Nb4CrGe (P4/mcc)

The starting structure is that of Nb4FeSi (P4/mcc), with Fe replaced by Cr, and Si replaced by Ge.

VASP relaxed the atoms and the lattice in PBE, with PBE PAW potentials (Cr_pv, Ge_d, Nb_pv), a 520 eV cutoff, Gaussian smearing of 0.1 eV and 4×4×5 k-points along the computed cell's own vectors. The spins are collinear and spin–orbit coupling is left out, so no moment has an orbital part. An atom's moment is the part within a sphere round it, so the atoms' moments needn't add up to the cell's.

Computing times, on virtual CPUs of a shared Intel Xeon server
Method | k-points | Work | Runs | Total CPU time
PBE (VASP) | 4×4×5 | 1 cell of 12 atoms, relaxed | 6 | 7 h
A total includes any relaxation, mostly from another method's geometry, and further runs for band edges, spin states, other properties or references, whose cells and meshes can differ.

The PBE formation energy is against the pure elements, each relaxed by the same method, and has no fitted corrections. In a test on known compounds, such values lay typically 0.05 eV per atom from measured enthalpies, and over 0.18 in one case of ten. It doesn't show whether the crystal is stable against other compounds.

Net spin moment of the 12-atom cell: PBE gives 0.01 μB
Formation energy: PBE gives −0.062 eV/atom
Volume: PBE gives 17.17 Å³ per atom

In PBE the state given has no atom with a moment of 0.1 μB or more, and no gap or one of under 0.1 eV. Its spins started with sizes of 3 μB on Cr. The crystal was first relaxed from a start with parallel spins, and two other patterns of signs were then tried at that geometry. Both ended with much the same moments as the first. An order that wasn't tried may lie lower. The relaxation kept the symmetry of the atoms and their starting spins. Any distortions of under 0.02 Å were then averaged out.

The crystal is tetragonal (P4/mcc). Its 12-atom cell in JSON:
{"lattice_angstrom": [[6.2981, 0.0, 0.0], [0.0, 6.2981, 0.0], [0.0, 0.0, 5.1939]], "species": ["Cr", "Cr", "Ge", "Ge", "Nb", "Nb", "Nb", "Nb", "Nb", "Nb", "Nb", "Nb"], "fractional": [[0.0, 0.0, 0.75], [0.0, 0.0, 0.25], [0.5, 0.5, 0.75], [0.5, 0.5, 0.25], [0.1518, 0.3323, 0.0], [0.3323, 0.8482, 0.0], [0.8482, 0.6677, 0.0], [0.6677, 0.8482, 0.5], [0.1518, 0.6677, 0.5], [0.8482, 0.3323, 0.5], [0.6677, 0.1518, 0.0], [0.3323, 0.1518, 0.5]]}

Spin moments in μB, in the same order of atoms:
PBE: 0.00 0.00 0.00 0.00 0.00 0.00 0.00 0.00 0.00 0.00 0.00 0.00